Trigonal Sc4AgNi2Zn from first principles

Sc4AgNi2Zn was derived from Sc4RhNi2Zn (R-3m) by replacing Rh by Ag.

Method
Structure relaxed by r2SCAN in our DFT code. Relaxed separately: the hybrid HSE06 (our DFT code), PBEsol (our DFT code) and the machine-learned potential SevenNet-0.

Computing times, on virtual CPUs of a shared AMD EPYC server
Method | k-points | One run
r2SCAN (our DFT code) | 9×9×9 | 86 s on 1 CPU
PBEsol (our DFT code) | 9×9×9 | 54 s on 1 CPU
r2SCAN-L (VASP) | 9×9×9 | not given
r2SCAN+rVV10 (our DFT code) | 9×9×9 | 51 s on 1 CPU
HSE06 (our DFT code) | 7×7×7 | 49 s on 8 CPUs
SevenNet-0 | n/a | under 1 s on 1 CPU
One run is the wall time to compute the 8-atom cell from scratch, at fixed geometry with those k-points, plus any analysis of its bands, orbitals and charges, which differs between methods.

The properties listed below are for a state with no moment on Ni. HSE06 tends to make a metal's bands too wide and its moments too large, so a GGA is often nearer to measurement. The density of states is a broadened average over interpolated bands, and can be 20% or more from the value at the Fermi level itself.

Properties
Property | r2SCAN | HSE06 | PBEsol | SevenNet-0
Formation energy (eV/atom) | −0.378 | −0.374 | −0.381 | −0.407
Volume per atom (Å³) | 17.39 | 17.63 | 16.95 | 17.60
Bulk modulus (GPa) | n/a | n/a | 102 | 79
Density of states at E_F (states/eV per atom) | 0.69 | 0.58 | 0.75 | n/a
Shear modulus (GPa) | n/a | n/a | 36 | 16
Debye temperature from elasticity (K) | n/a | n/a | 327 | 218
Highest phonon at Γ (cm⁻¹) | n/a | n/a | 245 | 195

It has no band gap in r2SCAN. It has none in HSE06 either.

Stability
At 0 K, PBEsol finds no imaginary vibration at the zone centre.

Structure
The crystal is trigonal (R-3m). Its primitive cell in extended XYZ format, in Å:
8
Lattice="-2.3047 3.9918 0 2.3047 3.9918 0 -2.3047 -1.3306 -7.5597" pbc="T T T"
Sc 0 2.661 -4.691
Sc -2.305 3.992 -2.869
Sc -2.305 1.331 -6.572
Sc 0 5.322 -0.988
Ni 0 2.661 -1.945
Ni -2.305 3.992 -5.615
Zn -2.305 1.331 -3.78
Ag 0 0 0